Relaxed structures: Pt4AuCu5

In Pt4AuCu5, every Au atom was replaced by Ni or Hg. Each began in the structure of Pt4AuCu5, and the atoms and the lattice relaxed within its symmetry.

Pt4NiCu5 (P4/mmm), held on the lattice of Pt4AuCu5, spin-polarized, relaxed in PBEsol (VASP):
{"group": "P4/mmm", "cell": {"a": 2.747, "c": 17.814}, "sites": [["Cu", "1c", 0.5, 0.5, 0], ["Cu", "2h", 0.5, 0.5, 0.2064], ["Cu", "2h", 0.5, 0.5, 0.4118], ["Ni", "1b", 0, 0, 0.5], ["Pt", "2g", 0, 0, 0.1033], ["Pt", "2g", 0, 0, 0.31]]}
